Relaxed structures: Ca2PdZn3

In Ca2PdZn3, every Pd atom was replaced by Cu, Ag or Au. Each began in the structure of Ca2PdZn3, and the atoms and the lattice relaxed within its symmetry.

Ca2PdZn3 (R-3m), relaxed in PBEsol (our DFT code):
{"group": "R-3m", "cell": {"a": 5.372, "c": 13.432}, "sites": [["Ca", "6c", 0, 0, 0.3739], ["Pd", "3a", 0, 0, 0], ["Zn", "9d", 0, 0.5, 0.5]]}

Ca2PdZn3 (R-3m), relaxed in LDA (GPAW):
{"group": "R-3m", "cell": {"a": 5.286, "c": 13.257}, "sites": [["Ca", "6c", 0, 0, 0.3739], ["Pd", "3a", 0, 0, 0], ["Zn", "9d", 0, 0.5, 0.5]]}

Ca2PdZn3 (R-3m), relaxed in r2SCAN+SOC (our DFT code):
{"group": "R-3m", "cell": {"a": 5.406, "c": 13.605}, "sites": [["Ca", "6c", 0, 0, 0.3741], ["Pd", "3a", 0, 0, 0], ["Zn", "9d", 0, 0.5, 0.5]]}

Ca2PdZn3 (R-3m), relaxed in HSE06 (our DFT code):
{"group": "R-3m", "cell": {"a": 5.489, "c": 13.787}, "sites": [["Ca", "6c", 0, 0, 0.3739], ["Pd", "3a", 0, 0, 0], ["Zn", "9d", 0, 0.5, 0.5]]}

Ca2PdZn3 (R-3m), relaxed in HSEsol+SOC (our DFT code):
{"group": "R-3m", "cell": {"a": 5.406, "c": 13.606}, "sites": [["Ca", "6c", 0, 0, 0.3738], ["Pd", "3a", 0, 0, 0], ["Zn", "9d", 0, 0.5, 0.5]]}

Ca2CuZn3 (R-3m), relaxed in r2SCAN+SOC (our DFT code):
{"group": "R-3m", "cell": {"a": 5.417, "c": 13.407}, "sites": [["Ca", "6c", 0, 0, 0.3744], ["Cu", "3a", 0, 0, 0], ["Zn", "9d", 0, 0.5, 0.5]]}

Ca2CuZn3 (R-3m), relaxed in HSEsol+SOC (our DFT code):
{"group": "R-3m", "cell": {"a": 5.443, "c": 13.476}, "sites": [["Ca", "6c", 0, 0, 0.3747], ["Cu", "3a", 0, 0, 0], ["Zn", "9d", 0, 0.5, 0.5]]}

Ca2AgZn3 (R-3m), relaxed in PBEsol (our DFT code):
{"group": "R-3m", "cell": {"a": 5.452, "c": 13.692}, "sites": [["Ag", "3a", 0, 0, 0], ["Ca", "6c", 0, 0, 0.3759], ["Zn", "9d", 0, 0.5, 0.5]]}

Ca2AgZn3 (R-3m), relaxed in r2SCAN+SOC (our DFT code):
{"group": "R-3m", "cell": {"a": 5.493, "c": 13.857}, "sites": [["Ag", "3a", 0, 0, 0], ["Ca", "6c", 0, 0, 0.3762], ["Zn", "9d", 0, 0.5, 0.5]]}

Ca2AgZn3 (R-3m), relaxed in HSE06 (our DFT code):
{"group": "R-3m", "cell": {"a": 5.599, "c": 14.075}, "sites": [["Ag", "3a", 0, 0, 0], ["Ca", "6c", 0, 0, 0.3762], ["Zn", "9d", 0, 0.5, 0.5]]}

Ca2AgZn3 (R-3m), relaxed in HSEsol+SOC (our DFT code):
{"group": "R-3m", "cell": {"a": 5.512, "c": 13.851}, "sites": [["Ag", "3a", 0, 0, 0], ["Ca", "6c", 0, 0, 0.3759], ["Zn", "9d", 0, 0.5, 0.5]]}

Ca2AuZn3 (R-3m), relaxed in LDA (GPAW):
{"group": "R-3m", "cell": {"a": 5.328, "c": 13.513}, "sites": [["Au", "3a", 0, 0, 0], ["Ca", "6c", 0, 0, 0.3749], ["Zn", "9d", 0, 0.5, 0.5]]}

Ca2AuZn3 (R-3m), relaxed in r2SCAN+SOC (our DFT code):
{"group": "R-3m", "cell": {"a": 5.44, "c": 13.806}, "sites": [["Au", "3a", 0, 0, 0], ["Ca", "6c", 0, 0, 0.3748], ["Zn", "9d", 0, 0.5, 0.5]]}

Ca2AuZn3 (R-3m), relaxed in HSEsol+SOC (our DFT code):
{"group": "R-3m", "cell": {"a": 5.458, "c": 13.751}, "sites": [["Au", "3a", 0, 0, 0], ["Ca", "6c", 0, 0, 0.3741], ["Zn", "9d", 0, 0.5, 0.5]]}
